Relaxed structures: Sc2BC2

In Sc2BC2, one Sc atom in 10 was replaced by Ti or Zr. All runs used one cell of 25 atoms, in which the atoms and the lattice relaxed.

Sc2BC2 (I4/mmm), relaxed in r2SCAN (VASP):
{"group": "I4/mmm", "cell": {"a": 3.341, "c": 10.67}, "sites": [["B", "2a", 0, 0, 0], ["C", "4e", 0, 0, 0.1385], ["Sc", "4e", 0, 0, 0.3477]]}

Ti substituting for Sc in Sc2BC2 (I4/mmm), 1 in 10, relaxed in r2SCAN (VASP):
{"group": "I4", "cell": {"a": 7.413, "c": 10.622}, "sites": [["B", "2a", 0, 0, 0.0038], ["B", "8c", 0.0982, 0.7077, 0.5], ["C", "2a", 0, 0, 0.1446], ["C", "2a", 0, 0, 0.8637], ["C", "8c", 0.0971, 0.7085, 0.3606], ["C", "8c", 0.0994, 0.7001, 0.6388], ["Sc", "2a", 0, 0, 0.6503], ["Sc", "8c", 0.0998, 0.6991, 0.8484], ["Sc", "8c", 0.1002, 0.6997, 0.1518], ["Ti", "2a", 0, 0, 0.3396]]}

Ti substituting for Sc in Sc2BC2 (I4/mmm), 1 in 10, relaxed in PBEsol (Quantum ESPRESSO):
{"group": "I4", "cell": {"a": 7.312, "c": 10.551}, "sites": [["B", "2a", 0, 0, 0.0037], ["B", "8c", 0.0984, 0.7072, 0.5], ["C", "2a", 0, 0, 0.1459], ["C", "2a", 0, 0, 0.8623], ["C", "8c", 0.0973, 0.7086, 0.3591], ["C", "8c", 0.0994, 0.7003, 0.6402], ["Sc", "2a", 0, 0, 0.6503], ["Sc", "8c", 0.0996, 0.6987, 0.8494], ["Sc", "8c", 0.1003, 0.6997, 0.1508], ["Ti", "2a", 0, 0, 0.3399]]}

Zr substituting for Sc in Sc2BC2 (I4/mmm), 1 in 10, relaxed in r2SCAN (VASP):
{"group": "I4", "cell": {"a": 7.471, "c": 10.673}, "sites": [["B", "2a", 0, 0, 0.0019], ["B", "8c", 0.0993, 0.705, 0.5001], ["C", "2a", 0, 0, 0.1413], ["C", "2a", 0, 0, 0.8629], ["C", "8c", 0.0998, 0.7, 0.3608], ["C", "8c", 0.1002, 0.6995, 0.6387], ["Sc", "2a", 0, 0, 0.6516], ["Sc", "8c", 0.0989, 0.7005, 0.8471], ["Sc", "8c", 0.1002, 0.6983, 0.1517], ["Zr", "2a", 0, 0, 0.3488]]}

Zr substituting for Sc in Sc2BC2 (I4/mmm), 1 in 10, relaxed in PBEsol (Quantum ESPRESSO):
{"group": "I4", "cell": {"a": 7.372, "c": 10.599}, "sites": [["B", "2a", 0, 0, 0.0019], ["B", "8c", 0.0996, 0.7043, 0.5], ["C", "2a", 0, 0, 0.1427], ["C", "2a", 0, 0, 0.8615], ["C", "8c", 0.1, 0.6996, 0.3593], ["C", "8c", 0.1002, 0.6998, 0.64], ["Sc", "2a", 0, 0, 0.6515], ["Sc", "8c", 0.0992, 0.7004, 0.8481], ["Sc", "8c", 0.1001, 0.6984, 0.1507], ["Zr", "2a", 0, 0, 0.3497]]}
